Relaxed structures from a DFT study of interstitial H in LaAlO3 (R-3c)

They can include metastable forms and reference structures, such as a clean host or a free molecule. Learned potentials proposed many of the starting structures, and made any amorphous part.

A periodic cell (Al40HLa40O120, charge -1), relaxed in r2SCAN:
201
Lattice="-2.6844 -4.6495 13.1107 8.0532 7.7492 8.7405 -13.4219 1.5498 4.3702" pbc="T T T"
Al -0.001 -0.002 0.01
O 1.418 2.423 3.226
La -5.354 0.011 3.285
La -0.01 0.002 3.287
O -1.258 2.182 3.286
O -2.776 -0.026 3.369
Al -8.056 1.557 4.375
Al -2.678 1.552 4.386
O -2.551 3.125 5.433
O 2.767 3.134 5.377
La -2.678 -1.539 5.468
O -6.807 0.661 5.5
O -1.421 0.68 5.521
O -9.485 0.933 5.467
O -4.113 0.933 5.478
O 1.255 0.923 5.463
La -5.372 3.104 5.471
La 0.007 3.105 5.464
Al 2.678 4.646 6.545
Al -10.735 0.004 6.564
Al -5.369 0.004 6.565
Al 0.007 0.009 6.571
O 4.122 3.785 7.471
O -9.302 -0.652 7.623
O -3.938 -0.648 7.64
La -8.051 1.553 7.649
O -9.31 3.723 7.642
O 1.417 3.738 7.638
O -6.616 3.995 7.618
O -1.262 3.988 7.616
La 5.398 6.197 7.623
O -6.622 -0.924 7.656
O -1.255 -0.922 7.66
O -10.872 1.531 7.688
O -5.519 1.535 7.677
O -0.137 1.538 7.687
La -2.678 1.553 7.656
O -3.938 3.722 7.654
Al -8.057 -1.545 8.744
Al -10.747 3.104 8.735
Al -5.368 3.099 8.745
Al -0.002 3.108 8.74
H 4.021 5.411 8.744
Al -2.685 -1.548 8.75
O -4.118 -2.174 9.842
O -13.269 0.019 9.829
La -10.737 0.016 9.844
O -7.915 0.028 9.802
La -5.371 0.002 9.839
O -2.53 0.014 9.822
La 0.005 0.013 9.838
O -6.792 2.472 9.836
O -1.43 2.476 9.834
La -8.07 4.645 9.835
O -5.217 4.661 9.815
La -2.679 4.654 9.837
O 0.103 4.68 9.807
O 1.242 7.133 9.834
O -1.437 -2.453 9.858
O -9.478 2.241 9.877
O -4.112 2.199 9.858
O 1.257 2.23 9.868
La 2.647 4.661 9.873
O -1.443 6.867 9.867
O 6.635 7.12 9.855
O 3.931 7.058 10.008
Al -5.378 -3.1 10.932
Al -8.044 1.545 10.934
Al -2.682 1.55 10.931
Al 2.691 1.558 10.929
Al -5.363 6.192 10.93
Al -0.011 6.214 10.931
Al 5.373 6.209 10.945
O -3.946 -3.774 11.995
O -10.898 -1.554 12.046
La -8.052 -1.553 12.028
La -2.696 -1.558 12.024
O -0.158 -1.558 12.04
La -13.424 -1.545 12.027
O -9.31 0.619 12.015
O -3.933 0.622 12.024
O 1.431 0.629 12.019
O -11.993 0.902 12.003
O -6.609 0.862 11.985
O -1.249 0.91 12.002
La -10.711 3.128 12.02
La -5.377 3.093 12.026
O -2.829 3.086 12.04
La 0.001 3.106 12.027
O -6.613 5.27 12.028
O -1.255 5.281 12.027
O 4.12 5.286 12.04
O -3.929 5.537 11.992
O 1.421 5.555 12.012
O -0.155 7.745 12.044
La -2.693 7.751 12.024
O -5.508 -1.577 12.053
O -8.141 3.027 12.084
O 2.548 3.08 12.064
O -5.476 7.725 12.055
Al -10.744 0.015 13.114
Al -5.365 -0.009 13.117
Al -0.002 0.004 13.111
Al -8.045 4.639 13.111
Al -2.684 4.651 13.114
Al 2.689 4.657 13.125
La -10.734 -3.087 14.205
La -5.396 -3.122 14.213
O -2.551 -3.08 14.171
O -7.964 -3.026 14.151
O -9.499 -0.859 14.244
O -4.117 -0.895 14.23
O -12.175 -0.615 14.209
O -6.798 -0.614 14.216
O -1.433 -0.62 14.201
O -10.599 1.582 14.179
La -8.056 1.56 14.203
O -5.213 1.56 14.185
La -2.686 1.553 14.204
O 0.153 1.569 14.18
La 2.685 1.557 14.206
O -6.781 3.729 14.227
O -1.426 3.756 14.223
O 3.939 3.759 14.238
O -9.466 4.016 14.207
O -4.105 4.022 14.209
O 1.256 4.031 14.21
La -5.369 6.201 14.215
O -2.535 6.219 14.187
La -0.001 6.207 14.206
O 2.834 6.221 14.195
O -4.108 8.421 14.245
O -7.81 6.157 14.272
Al -2.694 -1.552 15.291
Al -13.427 -1.544 15.301
Al -8.064 -1.539 15.297
Al -5.365 3.097 15.3
Al -0.001 3.102 15.299
O -14.68 -2.469 16.396
O -9.317 -2.465 16.394
O -11.997 -2.192 16.374
O -6.63 -2.232 16.356
La -10.737 0.004 16.392
O -8.194 -0.021 16.427
La -5.37 -0.009 16.389
O -2.839 -0.013 16.403
La -0.01 -0.004 16.394
O -6.618 2.17 16.398
O -1.261 2.18 16.384
O -9.304 2.441 16.368
O 1.426 2.446 16.362
O -3.939 2.45 16.371
O -5.515 4.637 16.417
La -2.683 4.649 16.394
O -0.152 4.64 16.411
La 2.68 4.648 16.396
O 5.213 4.637 16.42
La -8.046 4.663 16.378
O -3.932 6.827 16.401
O -6.612 7.109 16.403
Al 2.676 1.549 17.477
Al -8.052 1.552 17.487
Al -2.69 1.551 17.48
Al -5.366 6.205 17.493
O 2.815 3.127 18.536
La -13.43 -1.546 18.575
O -10.589 -1.528 18.553
O -1.445 0.649 18.572
O -12.172 0.654 18.592
O -6.807 0.657 18.608
O -9.488 0.931 18.573
O -4.124 0.931 18.571
O 1.244 0.92 18.56
O -7.904 3.115 18.561
La -5.374 3.105 18.577
O -2.54 3.12 18.555
La -0.009 3.095 18.59
O -4.116 5.306 18.599
O 1.249 5.317 18.603
O -6.795 5.575 18.587
O -1.437 5.585 18.574
Al -10.74 0.003 19.666
Al -5.374 0.002 19.667
Al -8.055 4.653 19.672
Al -2.691 4.659 19.672
O -0.242 1.6 20.698
O -6.63 4 20.748
O -1.275 4.026 20.746
O -10.89 1.535 20.777
La -8.057 1.549 20.765
O -5.522 1.537 20.785
La -2.686 1.555 20.756
O -9.313 3.724 20.762
O -3.952 3.733 20.762
O 1.408 3.743 20.763
Al -5.373 3.105 21.858
Al -0.01 3.116 21.859
O -6.802 2.475 22.945
La -8.061 4.65 22.946
O -5.226 4.67 22.931
O -9.478 2.202 22.96

A periodic cell (Al16HLa16O48, charge +1), relaxed in r2SCAN:
81
Lattice="-5.3688 3.0997 8.7405 -5.3688 -3.0997 -8.7405 0 -6.1993 8.7405" pbc="T T T"
La -5.548 -3.032 -5.475
Al -5.359 -6.161 -4.358
O -5.197 -4.631 -3.27
O -6.791 -2.445 -3.298
O -4.103 -2.161 -3.251
Al -5.364 -3.096 -2.19
La -5.386 -6.197 -1.09
O -6.64 -4.015 -1.116
O -3.94 -3.745 -1.076
O -5.537 -1.558 -1.081
La -8.052 -1.549 -1.131
La -2.681 -1.534 -1.082
Al -2.675 -4.648 0.034
Al -10.732 -0.003 0.001
Al -5.371 -0.001 0
O -9.429 -0.929 1.049
O -5.207 -7.765 1.119
O -6.768 -5.566 1.069
O -4.084 -5.309 1.105
O -7.873 -3.137 1.074
La -5.334 -3.123 1.075
O -2.528 -3.102 1.109
O -4.096 -0.909 1.084
O -6.776 -0.616 1.108
O -1.404 -0.65 1.107
Al -7.98 -1.627 2.05
Al -5.365 -6.192 2.188
Al -2.694 -1.555 2.184
O -6.679 -7.063 3.271
O -3.964 -6.855 3.3
La -8.048 -4.65 3.282
O -5.522 -4.644 3.271
La -2.68 -4.636 3.294
O -3.95 -2.445 3.282
O -9.282 -2.333 3.297
O -6.628 -2.185 3.253
O -1.271 -2.176 3.293
O -8.273 -0.051 3.309
La -5.347 -0.004 3.284
O -2.826 0.017 3.27
H -8.822 -0.869 3.569
Al -2.701 -7.713 4.426
Al -5.369 -3.095 4.363
O -9.445 -3.978 5.449
O -7.914 -6.195 5.468
La -5.374 -6.181 5.474
O -2.507 -6.177 5.467
O -4.09 -4.001 5.452
O -6.774 -3.754 5.468
O -1.398 -3.728 5.479
La -2.699 -1.56 5.479
O -5.232 -1.55 5.468
O -6.808 0.623 5.464
O -4.111 0.908 5.463
La -8.003 -1.607 5.618
Al -8.054 -4.658 6.558
Al -2.68 -4.643 6.556
Al -5.371 0.008 6.558
O -3.963 -5.558 7.632
O -9.338 -5.538 7.636
O -2.847 -3.1 7.644
O -3.951 -0.635 7.649
O -5.535 1.558 7.638
O -6.646 -5.296 7.654
O -1.278 -5.283 7.671
O -8.194 -3.101 7.661
La -5.349 -3.109 7.665
O -6.63 -0.911 7.669
Al -2.679 -1.557 8.73
La -8.063 -4.63 9.805
O -5.206 -4.642 9.826
La -2.703 -4.635 9.812
O -6.784 -2.458 9.848
O -4.092 -2.192 9.839
La -5.373 0.001 9.822
Al -5.373 -3.099 10.928
O -6.677 -4.06 11.999
O -3.983 -3.732 12.038
O -5.505 -1.52 12.014
Al -2.719 -4.627 13.117
La -5.365 -3.078 14.211

A periodic cell (Al16HLa16O48, charge +1), relaxed in r2SCAN:
81
Lattice="-5.3688 3.0997 8.7405 -5.3688 -3.0997 -8.7405 0 -6.1993 8.7405" pbc="T T T"
La -5.364 -3.124 -5.469
Al -2.725 -1.6 -4.337
O -6.57 -2.303 -3.426
O -5.244 -4.652 -3.313
O -3.886 -2.352 -3.117
Al -5.351 -3.117 -2.199
O -6.811 -3.894 -1.261
La -5.348 -6.192 -1.105
La -8.021 -1.589 -1.102
O -5.456 -1.587 -1.079
La -2.671 -1.563 -1.088
O -4.133 -3.928 -0.972
Al -8.023 -4.665 -0.02
Al -10.723 -0.018 0.008
Al -5.349 -0.01 -0.014
O -6.547 -5.423 0.928
O -9.278 -0.793 0.958
O -3.914 -0.777 0.979
O -5.249 -7.769 1.095
O -7.909 -3.101 1.057
La -5.353 -3.137 1.057
O -2.56 -3.105 1.059
O -3.862 -5.461 1.233
O -6.596 -0.763 1.213
O -1.227 -0.787 1.205
Al -5.35 -6.221 2.176
Al -8.038 -1.567 2.171
Al -2.654 -1.573 2.166
O -6.875 -6.971 3.109
O -9.476 -2.367 3.127
O -4.101 -2.376 3.132
La -5.304 -0.173 3.248
O -5.459 -4.681 3.27
La -8.018 -4.642 3.281
La -2.678 -4.628 3.278
O -8.168 -0.027 3.282
O -2.777 -0.031 3.276
O -4.137 -7.013 3.418
O -1.426 -2.351 3.378
O -6.784 -2.35 3.38
Al -5.349 -3.142 4.361
Al -2.701 1.526 4.361
O -9.285 -3.882 5.343
O -3.909 -3.894 5.331
O -6.543 0.798 5.255
O -7.978 -6.205 5.428
O -2.543 -6.215 5.432
La -8.044 -1.572 5.445
O -5.24 -1.57 5.432
La -5.367 -6.222 5.457
La -2.655 -1.57 5.453
O -6.597 -3.896 5.564
O -1.222 -3.88 5.578
O -3.869 0.734 5.61
Al -8.026 -4.661 6.538
Al -2.667 -4.673 6.538
Al -5.35 -0.007 6.523
O -4.103 -5.466 7.501
O -6.824 -0.765 7.463
O -9.46 -5.424 7.551
O -8.117 -3.125 7.642
La -5.344 -3.114 7.599
O -2.777 -3.129 7.644
O -5.456 1.543 7.631
O -6.79 -5.466 7.729
O -1.411 -5.442 7.754
O -4.137 -0.813 7.776
Al -8.025 -1.567 8.722
O -6.544 -2.296 9.663
La -8.061 -4.702 9.753
La -2.66 -4.674 9.797
O -5.25 -4.622 9.782
La -5.348 0.011 9.801
O -3.829 -2.333 9.973
Al -5.28 -3.035 10.8
O -6.852 -3.892 11.847
O -5.473 -1.588 12
O -4.285 -3.959 12.166
H -6.004 -4.12 12.287
Al -5.352 -0.021 13.088
La -5.318 -3.051 14.313

A periodic cell (Al40HLa40O120, charge +1), relaxed in r2SCAN:
201
Lattice="-2.6844 -4.6495 13.1107 8.0532 7.7492 8.7405 -13.4219 1.5498 4.3702" pbc="T T T"
O -2.86 -0.015 3.291
La -0.017 0.002 3.282
O 1.232 2.364 3.406
Al -8.113 1.519 4.421
Al -2.729 1.544 4.38
O -6.623 0.741 5.296
O -1.276 0.745 5.338
O -2.567 3.113 5.449
O 2.835 3.11 5.446
La -2.682 -1.554 5.474
O -7.883 3.098 5.463
La -0.018 3.094 5.468
O -9.344 0.835 5.613
O -3.943 0.818 5.62
O 1.403 0.839 5.602
La -5.35 3.169 5.605
Al -5.378 0.007 6.543
Al -0.01 0.003 6.556
Al 2.672 4.649 6.553
O -6.798 -0.823 7.502
O -1.426 -0.835 7.517
O -9.481 3.808 7.521
O 1.274 3.8 7.528
O -4.086 3.824 7.562
La 5.356 6.198 7.642
O -10.926 1.543 7.665
La -2.69 1.537 7.663
O -0.178 1.539 7.664
La -8.071 1.551 7.669
O -5.545 1.558 7.655
O 2.506 6.187 7.666
O -9.477 -0.722 7.772
O -4.117 -0.73 7.776
O -6.776 3.935 7.769
O -1.408 3.926 7.752
O 3.958 3.925 7.754
Al -2.696 -1.552 8.743
Al -10.756 3.099 8.744
Al -0.012 3.097 8.744
Al 8.046 7.745 8.742
Al -5.379 3.103 8.774
O -1.278 -2.377 9.715
O -9.339 2.276 9.717
O -3.974 2.269 9.725
O 1.393 2.272 9.725
O -1.295 6.92 9.724
O 4.069 6.925 9.733
O -13.273 0.011 9.822
La -10.754 0.003 9.83
O -7.894 0.008 9.823
La -5.374 -0.002 9.831
O -2.523 0.007 9.822
La -0.007 -0.003 9.835
La -2.695 4.644 9.838
La 2.67 4.622 9.81
La -8.069 4.651 9.842
O -5.213 4.655 9.839
O 0.157 4.659 9.816
O -3.984 7.045 9.949
O -3.965 -2.261 9.964
O -6.659 2.39 9.965
O -1.294 2.397 9.96
O 1.386 7.048 9.954
O 6.761 7.038 9.954
Al -2.695 1.549 10.929
Al -8.064 1.551 10.931
Al 2.673 1.551 10.929
Al -5.381 6.199 10.931
Al -0.018 6.196 10.926
Al 5.374 6.187 10.918
O -9.476 0.71 11.886
O -4.101 0.707 11.885
O 1.275 0.698 11.898
O -1.407 5.346 11.898
O -6.778 5.355 11.904
O 3.952 5.35 11.894
O -10.91 -1.562 12.03
O -5.548 -1.559 12.026
O -0.171 -1.558 12.031
La -13.434 -1.545 12.017
La -8.063 -1.549 11.979
La -2.69 -1.548 12.018
La -10.751 3.094 12.017
O -8.231 3.092 12.034
La -5.377 3.101 12.031
O -2.865 3.091 12.034
La -0.015 3.095 12.021
O 2.505 3.085 12.033
La 2.72 7.579 11.997
O -5.545 7.744 12.027
La -2.705 7.74 12.017
O -0.188 7.741 12.036
O -4.096 -3.822 12.133
O -12.162 0.818 12.139
O -6.789 0.824 12.143
O -1.415 0.826 12.137
O -4.09 5.486 12.132
O 1.277 5.469 12.124
Al -10.744 0.001 13.11
Al -5.362 0.006 13.105
Al -0.011 -0.002 13.117
Al -2.693 4.648 13.114
Al 2.673 4.62 13.12
Al -8.062 4.653 13.111
O -9.325 -0.82 14.072
O -3.95 -0.817 14.071
O -6.666 3.819 14.099
O -1.294 3.814 14.095
O 4.078 3.814 14.094
O -3.972 8.468 14.09
O -7.901 -3.067 14.18
La -5.369 -3.112 14.179
O -2.543 -3.098 14.206
La -2.691 1.55 14.205
La 2.674 1.547 14.214
O -10.578 1.559 14.194
La -8.063 1.585 14.195
O -5.202 1.566 14.188
O 0.157 1.553 14.195
O -7.899 6.207 14.19
La -5.375 6.197 14.202
O -2.522 6.206 14.196
La -0.015 6.184 14.203
O 2.843 6.196 14.188
O -12.011 -0.713 14.335
O -6.6 -0.702 14.34
O -1.28 -0.72 14.338
O -9.348 3.947 14.326
O 1.39 3.939 14.326
O -3.98 3.953 14.328
Al -8.002 -1.468 15.187
Al -13.419 -1.551 15.302
Al -2.709 -1.547 15.296
Al -5.376 3.101 15.299
Al -0.01 3.096 15.298
Al -2.701 7.746 15.304
O -4.181 -2.359 16.245
O -14.826 -2.39 16.274
O -9.5 -2.383 16.263
O -6.777 2.25 16.271
O -1.409 2.254 16.271
O -4.104 6.904 16.265
La -10.76 0.036 16.4
O -8.239 -0.009 16.377
La -5.364 0.025 16.409
O -2.864 -0.009 16.401
La -0.016 -0.001 16.396
La -8.061 4.646 16.395
O -5.547 4.637 16.406
O -0.176 4.646 16.395
O 5.192 4.643 16.399
La -2.696 4.652 16.387
La 2.676 4.653 16.39
O -12.127 -2.266 16.512
O -9.465 2.381 16.504
O -4.097 2.374 16.5
O 1.274 2.381 16.501
O -6.786 7.022 16.5
O -6.951 -2.326 16.553
H -8.629 -2.56 16.687
Al -8.064 1.55 17.48
Al -2.692 1.551 17.483
Al 2.672 1.551 17.484
Al -5.38 6.199 17.48
Al -0.013 6.202 17.471
O -12.023 0.719 18.46
O -6.669 0.72 18.474
O -1.298 0.722 18.469
O -3.977 5.372 18.464
O 1.399 5.377 18.45
La -13.447 -1.545 18.579
O -7.892 3.107 18.565
La -5.377 3.108 18.577
O -2.535 3.107 18.562
La -0.01 3.095 18.568
O 2.844 3.11 18.561
O -9.342 0.841 18.7
O -3.981 0.841 18.691
O 1.387 0.849 18.696
O -6.66 5.495 18.699
O -1.288 5.489 18.693
Al -10.755 -0.001 19.671
Al -5.369 0.011 19.676
Al -8.061 4.65 19.667
Al -2.694 4.649 19.657
Al 2.678 4.649 19.662
O -9.461 3.801 20.641
O 1.272 3.802 20.631
O -4.086 3.811 20.653
O -10.919 1.542 20.771
O -5.539 1.549 20.768
La -2.692 1.541 20.756
La -8.066 1.578 20.779
O -6.777 3.933 20.873
O -1.413 3.923 20.863
Al -0.011 3.105 21.847
Al -5.382 3.097 21.852
O -9.352 2.267 22.839
La -2.719 4.621 22.885
La -8.061 4.657 22.948
O -5.207 4.653 22.941

A periodic cell (Al16HLa16O48, charge +1), relaxed in HSE06:
81
Lattice="-5.3688 3.0997 8.7405 -5.3688 -3.0997 -8.7405 0 -6.1993 8.7405" pbc="T T T"
La -5.453 -3.102 -5.448
O -6.745 -2.482 -3.354
O -5.157 -4.661 -3.262
O -4.057 -2.175 -3.248
Al -5.363 -3.092 -2.193
La -5.393 -6.204 -1.079
O -6.682 -3.995 -1.148
La -8.053 -1.561 -1.104
O -5.569 -1.532 -1.124
La -2.701 -1.545 -1.08
O -3.995 -3.726 -1.025
Al -2.679 -4.648 0.011
Al -10.731 -0.007 -0.001
Al -5.371 -0.005 -0.003
O -6.727 -5.613 0.994
O -9.403 -0.967 0.98
O -4.032 -0.92 1.006
O -4.042 -5.319 1.138
O -7.811 -3.159 1.132
La -5.345 -3.11 1.078
O -2.486 -3.129 1.129
O -6.73 -0.673 1.149
O -1.343 -0.694 1.129
O -5.134 -7.797 1.169
Al -8.048 -1.624 2.131
Al -5.359 -6.193 2.191
Al -2.667 -1.558 2.171
O -6.678 -7.062 3.248
O -5.593 -4.585 3.212
O -9.376 -2.448 3.203
O -4.012 -2.398 3.222
O -8.293 0.021 3.193
La -5.243 0.006 3.235
O -2.823 0.035 3.219
La -8.06 -4.659 3.268
La -2.685 -4.608 3.271
O -3.995 -6.759 3.389
O -1.328 -2.182 3.361
O -6.716 -2.105 3.402
H -7.576 -0.117 3.848
Al -8.047 -7.742 4.373
Al -2.711 -7.602 4.423
Al -5.374 -3.084 4.367
O -6.796 0.509 5.246
O -4.031 -4.05 5.349
O -9.401 -4.019 5.383
O -7.873 -6.236 5.508
La -5.387 -6.178 5.472
O -2.422 -6.213 5.549
O -6.725 -3.79 5.519
O -1.347 -3.759 5.524
O -5.14 -1.608 5.531
La -2.674 -1.567 5.479
O -4.07 0.861 5.47
La -8.081 -1.674 5.574
Al -5.38 -0.021 6.527
Al -8.053 -4.676 6.564
Al -2.676 -4.642 6.561
O -5.612 1.582 7.539
O -9.381 -5.535 7.599
O -4.009 -5.526 7.593
O -8.252 -3.092 7.627
O -2.9 -3.066 7.599
O -6.697 -0.883 7.589
O -6.693 -5.278 7.735
La -5.358 -3.103 7.654
O -4.002 -0.595 7.741
O -1.32 -5.237 7.77
Al -2.679 -1.555 8.736
O -6.722 -2.476 9.742
La -8.027 -4.628 9.798
La -2.67 -4.642 9.816
La -5.364 -0.015 9.821
O -5.165 -4.677 9.869
O -4.042 -2.218 9.883
Al -5.373 -3.102 10.928
O -6.714 -3.989 11.962
O -5.572 -1.537 11.991
O -4.003 -3.732 12.094
Al -5.365 -0.001 13.102
La -5.327 -3.086 14.2

A periodic cell (Al16HLa16O48, charge -1), relaxed in HSE06:
81
Lattice="-5.3688 3.0997 8.7405 -5.3688 -3.0997 -8.7405 0 -6.1993 8.7405" pbc="T T T"
Al -5.368 -3.098 -8.738
La -5.383 -3.109 -5.457
O -5.284 -4.58 -3.398
O -4.142 -2.14 -3.291
O -6.832 -2.411 -3.212
Al -5.37 -3.103 -2.189
O -3.902 -3.974 -1.311
La -5.343 -6.187 -1.09
O -6.605 -4.071 -1.102
La -8.05 -1.563 -1.102
La -2.645 -1.572 -1.122
O -5.619 -1.541 -1.11
H -4.023 -2.351 0.001
Al -5.373 -0.001 0.001
O -5.252 -7.675 0.993
O -7.963 -3.026 0.995
O -4.13 -5.235 1.086
La -5.424 -3.081 1.131
O -2.419 -3.115 1.112
O -6.826 -0.584 1.094
O -1.446 -0.58 1.104
O -6.825 -5.485 1.183
O -9.513 -0.829 1.19
O -4.145 -0.69 1.295
Al -5.367 -6.198 2.181
Al -2.682 -1.552 2.187
Al -8.065 -1.54 2.186
O -3.911 -6.9 3.181
La -2.676 -4.645 3.248
O -6.613 -2.247 3.207
O -1.225 -2.24 3.215
O -6.603 -7.159 3.273
La -8.042 -4.663 3.272
O -9.285 -2.524 3.277
O -3.915 -2.513 3.286
La -5.359 -0.01 3.285
O -5.485 -4.712 3.368
O -8.183 -0.059 3.359
O -2.776 -0.072 3.395
Al -2.688 -7.75 4.362
Al -5.366 -3.102 4.379
Al -0.005 -3.096 4.37
Al -2.681 1.543 4.369
O -7.938 -6.133 5.368
O -2.572 -6.14 5.371
O -5.239 -1.492 5.378
La -5.378 -6.205 5.49
O -6.821 -3.688 5.459
O -1.449 -3.695 5.466
La -8.06 -1.545 5.451
La -2.671 -1.544 5.455
O -6.814 0.694 5.536
O -4.141 0.975 5.462
O -9.508 -3.937 5.556
O -4.141 -3.949 5.556
Al -8.05 -4.65 6.561
Al -2.686 -4.654 6.557
Al -5.361 -0.012 6.555
O -3.908 -0.722 7.548
O -9.294 -5.623 7.638
O -1.23 -5.366 7.558
O -6.604 -5.331 7.565
O -6.594 -0.975 7.646
O -3.926 -5.611 7.652
O -2.8 -3.174 7.745
La -5.372 -3.115 7.652
O -5.465 1.472 7.746
O -8.149 -3.2 7.76
Al -8.049 -1.554 8.738
Al -2.687 -1.555 8.736
O -5.273 -4.559 9.724
La -2.708 -4.665 9.83
La -8.052 -4.64 9.829
O -4.13 -2.134 9.838
La -5.368 0.009 9.84
O -6.82 -2.428 9.917
Al -5.372 -3.104 10.92
O -3.913 -3.814 11.923
O -6.599 -4.067 12.024
O -5.484 -1.619 12.111
La -5.386 -3.09 14.211

A periodic cell (Al16HLa16O48, net moment 1 μB), relaxed in HSE06:
81
Lattice="-5.3688 3.0997 8.7405 -5.3688 -3.0997 -8.7405 0 -6.1993 8.7405" pbc="T T T"
La -5.38 -3.1 -5.459
O -5.282 -4.566 -3.385
O -4.138 -2.12 -3.283
O -6.828 -2.377 -3.19
Al -5.371 -3.092 -2.186
O -3.894 -3.909 -1.274
La -2.625 -1.474 -1.159
La -5.355 -6.183 -1.093
O -6.608 -4.059 -1.09
La -8.047 -1.553 -1.104
O -5.503 -1.613 -1.015
Al -5.366 -9.287 0.001
H -3.786 -2.774 0.029
Al -5.365 -0.018 0.002
O -5.261 -7.66 0.985
O -7.984 -3.025 1.004
O -4.142 -5.203 1.086
O -2.466 -3.074 1.052
O -6.823 -0.601 1.101
O -1.453 -0.568 1.092
O -6.835 -5.465 1.194
La -5.506 -3.095 1.172
O -9.516 -0.818 1.19
O -4.139 -0.813 1.208
Al -5.37 -6.189 2.18
Al -8.083 -1.532 2.194
Al -2.688 -1.541 2.183
O -3.915 -6.892 3.178
O -6.631 -2.254 3.212
O -1.239 -2.243 3.197
O -6.608 -7.156 3.273
La -8.07 -4.658 3.29
La -2.685 -4.641 3.258
O -9.301 -2.507 3.277
O -3.93 -2.511 3.273
La -5.358 0.001 3.277
O -5.496 -4.704 3.371
O -8.18 -0.054 3.367
O -2.796 -0.06 3.376
Al -2.69 -7.741 4.358
Al -5.37 -3.096 4.385
Al -0.011 -3.085 4.37
O -7.95 -6.123 5.363
O -2.571 -6.13 5.373
O -5.253 -1.477 5.364
La -5.381 -6.191 5.467
O -6.815 -3.687 5.476
O -1.451 -3.68 5.463
La -8.053 -1.541 5.451
La -2.684 -1.536 5.458
O -6.82 0.717 5.55
O -4.137 0.973 5.464
O -9.507 -3.925 5.555
O -4.137 -3.933 5.552
Al -2.684 -4.632 6.547
Al -8.053 -4.649 6.562
Al -5.366 -0.006 6.554
O -1.235 -5.369 7.547
O -3.913 -0.714 7.548
O -9.293 -5.619 7.639
O -3.923 -5.602 7.642
O -6.603 -5.376 7.558
O -6.594 -0.983 7.644
O -2.792 -3.168 7.744
La -5.367 -3.119 7.651
O -5.477 1.483 7.741
O -8.154 -3.197 7.762
Al -8.036 -1.579 8.736
Al -2.699 -1.554 8.733
O -5.262 -4.59 9.74
La -8.056 -4.652 9.835
La -2.698 -4.642 9.836
O -4.141 -2.142 9.829
La -5.363 0.012 9.832
O -6.826 -2.418 9.924
Al -5.377 -3.103 10.921
O -3.92 -3.806 11.927
O -6.603 -4.065 12.021
O -5.483 -1.611 12.108
Al -2.687 -4.646 13.11
La -5.367 -3.083 14.195

A periodic cell (Al16HLa16O48, charge +1), relaxed in DD-RSH-CAM:
81
Lattice="-5.3688 3.0997 8.7405 -5.3688 -3.0997 -8.7405 0 -6.1993 8.7405" pbc="T T T"
La -5.454 -3.102 -5.447
O -6.74 -2.478 -3.356
O -5.167 -4.662 -3.258
O -4.054 -2.18 -3.249
Al -5.363 -3.092 -2.192
La -5.392 -6.201 -1.078
O -6.686 -3.985 -1.147
La -8.052 -1.56 -1.103
O -5.559 -1.53 -1.126
La -2.699 -1.544 -1.08
O -3.998 -3.731 -1.024
Al -2.679 -4.646 0.012
Al -10.73 -0.007 -0.001
Al -5.372 -0.006 -0.002
O -6.719 -5.602 0.991
O -9.4 -0.966 0.977
O -4.028 -0.915 1.007
O -4.036 -5.325 1.139
O -7.823 -3.16 1.129
La -5.346 -3.109 1.079
O -2.494 -3.129 1.13
O -6.724 -0.687 1.146
O -1.338 -0.7 1.131
O -5.144 -7.796 1.168
Al -8.049 -1.629 2.127
Al -5.359 -6.193 2.192
Al -2.667 -1.559 2.171
O -6.683 -7.057 3.248
O -5.582 -4.585 3.213
O -9.381 -2.444 3.201
O -4.018 -2.388 3.223
O -8.284 0.015 3.187
La -5.238 0.006 3.237
O -2.813 0.036 3.22
La -8.057 -4.658 3.265
La -2.685 -4.607 3.274
O -4.002 -6.766 3.395
O -1.333 -2.185 3.363
O -6.719 -2.111 3.396
H -7.588 -0.12 3.834
Al -8.046 -7.741 4.375
Al -2.712 -7.594 4.429
Al -5.377 -3.082 4.367
O -6.795 0.52 5.239
O -9.396 -4.012 5.382
O -4.031 -4.039 5.354
O -7.879 -6.235 5.509
La -5.386 -6.179 5.472
O -6.721 -3.798 5.521
O -1.343 -3.764 5.527
O -5.15 -1.606 5.53
La -2.676 -1.569 5.484
O -4.064 0.853 5.472
O -2.438 -6.21 5.551
La -8.078 -1.676 5.574
Al -5.381 -0.02 6.524
Al -8.053 -4.676 6.564
Al -2.678 -4.641 6.562
O -5.601 1.58 7.539
O -9.384 -5.528 7.599
O -4.015 -5.516 7.597
O -8.242 -3.091 7.627
O -2.885 -3.066 7.601
O -6.701 -0.879 7.586
O -6.696 -5.282 7.734
La -5.351 -3.102 7.652
O -4.009 -0.606 7.739
O -1.323 -5.244 7.769
Al -2.679 -1.555 8.736
O -6.717 -2.471 9.737
La -8.026 -4.632 9.802
La -2.668 -4.641 9.815
La -5.363 -0.017 9.819
O -5.174 -4.679 9.872
O -4.038 -2.231 9.88
Al -5.375 -3.102 10.929
O -6.72 -3.98 11.966
O -5.563 -1.534 11.989
O -4.008 -3.74 12.096
Al -5.365 -0.001 13.102
La -5.327 -3.088 14.202
